Relaxed structures: In4P3As

In In4P3As, every In atom was replaced by Al or Ga. Each began in the structure of In4P3As, and the atoms and the lattice relaxed within its symmetry.

In4P3As (P-4m2), relaxed in PBE (VASP):
{"group": "P-4m2", "cell": {"a": 4.255, "c": 12.016}, "sites": [["As", "1a", 0, 0, 0], ["In", "2g", 0, 0.5, 0.3774], ["In", "2g", 0, 0.5, 0.8683], ["P", "1d", 0, 0, 0.5], ["P", "2f", 0.5, 0.5, 0.2546]]}

In4P3As (P-4m2), relaxed in AM05 (SIESTA):
{"group": "P-4m2", "cell": {"a": 4.227, "c": 11.93}, "sites": [["As", "1a", 0, 0, 0], ["In", "2g", 0, 0.5, 0.3773], ["In", "2g", 0, 0.5, 0.8687], ["P", "1d", 0, 0, 0.5], ["P", "2f", 0.5, 0.5, 0.2544]]}

Al4P3As (P-4m2), relaxed in AM05 (SIESTA):
{"group": "P-4m2", "cell": {"a": 3.923, "c": 11.089}, "sites": [["Al", "2g", 0, 0.5, 0.3774], ["Al", "2g", 0, 0.5, 0.8681], ["As", "1a", 0, 0, 0], ["P", "1d", 0, 0, 0.5], ["P", "2f", 0.5, 0.5, 0.2547]]}

Ga4P3As (P-4m2), relaxed in PBE (VASP):
{"group": "P-4m2", "cell": {"a": 3.937, "c": 11.113}, "sites": [["As", "1a", 0, 0, 0], ["Ga", "2g", 0, 0.5, 0.3775], ["Ga", "2g", 0, 0.5, 0.8678], ["P", "1d", 0, 0, 0.5], ["P", "2f", 0.5, 0.5, 0.2547]]}

Ga4P3As (P-4m2), relaxed in r2SCAN (VASP):
{"group": "P-4m2", "cell": {"a": 3.893, "c": 10.994}, "sites": [["As", "1a", 0, 0, 0], ["Ga", "2g", 0, 0.5, 0.3774], ["Ga", "2g", 0, 0.5, 0.8682], ["P", "1d", 0, 0, 0.5], ["P", "2f", 0.5, 0.5, 0.2545]]}

Ga4P3As (P-4m2), held on the lattice of In4P3As, relaxed in PBE (VASP):
{"group": "P-4m2", "cell": {"a": 4.255, "c": 12.016}, "sites": [["As", "1a", 0, 0, 0], ["Ga", "2g", 0, 0.5, 0.3776], ["Ga", "2g", 0, 0.5, 0.8681], ["P", "1d", 0, 0, 0.5], ["P", "2f", 0.5, 0.5, 0.2549]]}

Ga4P3As (P-4m2), held on the lattice of In4P3As, relaxed in r2SCAN (VASP):
{"group": "P-4m2", "cell": {"a": 4.213, "c": 11.899}, "sites": [["As", "1a", 0, 0, 0], ["Ga", "2g", 0, 0.5, 0.3772], ["Ga", "2g", 0, 0.5, 0.8689], ["P", "1d", 0, 0, 0.5], ["P", "2f", 0.5, 0.5, 0.2543]]}
